H2Zn4AsPO10 (P1)

This crystal was derived from HZn2PO5 (P-1) by replacing 50% of the P by As in an ordered pattern.

How was it computed?
Structure relaxed by PBEsol in our DFT code. Also run on that structure: the hybrid HSE06@PBE (GPAW). Relaxed separately: the machine-learned potential MACE-MPA-0.

Computing times, on virtual CPUs of a shared Intel Xeon (Granite Rapids) server
Method | k-points | One run
PBEsol (our DFT code) | 4×4×4 | 2.7 min on 1 CPU
r2SCAN (our DFT code) | 4×4×4 | 2.3 min on 1 CPU
HSE06@PBE (GPAW) | 2×2×2 | not given
MACE-MPA-0 | n/a | under 1 s on 1 CPU
One run is the wall time to compute the 18-atom cell from scratch, at fixed geometry with those k-points, plus any analysis of its bands, orbitals and charges, which differs between methods.

The formation energy's elemental references include orthorhombic P.

Where are the atoms?
The crystal is triclinic (P1). Its primitive cell in POSCAR format:
H2Zn4AsPO10
1.0
5.5346 -0.0291 0.0429
0.2341 5.7335 0.0798
1.4298 1.3876 6.3586
H O As P Zn
2 10 1 1 4
Direct
0.4527 0.9028 0.8108
0.5521 0.0944 0.1861
0.7608 0.9626 0.8616
0.2262 0.0121 0.1565
0.9609 0.3916 0.8742
0.0603 0.616 0.1351
0.5727 0.3918 0.669
0.4011 0.6255 0.3329
0.9647 0.7411 0.4871
0.0407 0.2404 0.4955
0.3628 0.8928 0.6995
0.6387 0.1157 0.2959
0.8329 0.2484 0.7248
0.1621 0.7508 0.2775
0.3904 0.2537 0.4988
0.6091 0.7581 0.4896
0.0348 0.7388 0.8164
0.977 0.2633 0.1887

What does the calculation predict?
Property | Method and value
Band gap (eV) | PBEsol gives 2.80, HSE06@PBE gives 4.83
Formation energy (eV/atom) | PBEsol gives −1.587, MACE-MPA-0 gives −1.692
Volume per atom (Å³) | PBEsol gives 11.16, MACE-MPA-0 gives 11.85
Bulk modulus (GPa) | MACE-MPA-0 gives 55

In PBEsol the gap is indirect; the valence edge is mainly O p; the conduction edge is mainly Zn s and O s.

What is known of its stability?
At 0 K, MACE-MPA-0 finds no imaginary vibration at the zone centre.